Relaxed structures: Rb2CaHfSe4

A uniaxial stress strained Rb2CaHfSe4 along [100]. Positive strain is tensile. Indices refer to the conventional cell of the ordered crystal (C2/m). The atoms and the rest of the lattice relaxed, so that the only stress is the imposed one.

Rb2CaHfSe4 (C2/m), +1.2% uniaxial strain along [100], relaxed in PBEsol (VASP):
{"group": "C2/m", "cell": {"a": 15.966, "b": 4.028, "c": 7.201, "beta": 100.14}, "sites": [["Ca", "2c", 0, 0, 0.5], ["Hf", "2b", 0, 0.5, 0], ["Rb", "4i", 0.2442, 0.5, 0.7442], ["Se", "4i", 0.0945, 0, 0.8888], ["Se", "4i", 0.098, 0.5, 0.3384]]}

Rb2CaHfSe4 (C2/m), +2.4% uniaxial strain along [100], relaxed in PBEsol (VASP):
{"group": "C2/m", "cell": {"a": 16.156, "b": 4.015, "c": 7.19, "beta": 100.38}, "sites": [["Ca", "2c", 0, 0, 0.5], ["Hf", "2b", 0, 0.5, 0], ["Rb", "4i", 0.2444, 0.5, 0.7444], ["Se", "4i", 0.094, 0, 0.8892], ["Se", "4i", 0.0978, 0.5, 0.3391]]}

Rb2CaHfSe4 (C2/m), +3.6% uniaxial strain along [100], relaxed in PBEsol (VASP):
{"group": "C2/m", "cell": {"a": 16.345, "b": 4.003, "c": 7.181, "beta": 100.66}, "sites": [["Ca", "2c", 0, 0, 0.5], ["Hf", "2b", 0, 0.5, 0], ["Rb", "4i", 0.2447, 0.5, 0.7446], ["Se", "4i", 0.0934, 0, 0.8896], ["Se", "4i", 0.0977, 0.5, 0.3399]]}

Rb2CaHfSe4 (C2/m), +3.6% uniaxial strain along [100], other dimensions held, relaxed in PBEsol (VASP):
{"group": "C2/m", "cell": {"a": 16.345, "b": 4.042, "c": 7.222, "beta": 100.28}, "sites": [["Ca", "2c", 0, 0, 0.5], ["Hf", "2b", 0, 0.5, 0], ["Rb", "4i", 0.245, 0.5, 0.7448], ["Se", "4i", 0.0929, 0, 0.8893], ["Se", "4i", 0.097, 0.5, 0.3381]]}
